Relaxed structures: NbSi

The crystal structure of NbSi was changed from Cmcm to P213, Pnma, CsCl type or rocksalt. The composition was held, and the atoms and the lattice relaxed within each structure's symmetry.

NbSi (Pm-3m), unstable to distortion according to a learned potential, relaxed in r2SCAN:
{"group": "Pm-3m", "cell": {"a": 3.145}, "sites": [["Nb", "1a", 0, 0, 0], ["Si", "1b", 0.5, 0.5, 0.5]]}

NbSi (Pm-3m), unstable to distortion according to a learned potential, relaxed in PBEsol:
{"group": "Pm-3m", "cell": {"a": 3.128}, "sites": [["Nb", "1a", 0, 0, 0], ["Si", "1b", 0.5, 0.5, 0.5]]}

NbSi (Fm-3m), relaxed in r2SCAN:
{"group": "Fm-3m", "cell": {"a": 5.137}, "sites": [["Nb", "4a", 0, 0, 0], ["Si", "4b", 0, 0, 0.5]]}

NbSi (Fm-3m), relaxed in PBEsol:
{"group": "Fm-3m", "cell": {"a": 5.098}, "sites": [["Nb", "4a", 0, 0, 0], ["Si", "4b", 0, 0, 0.5]]}
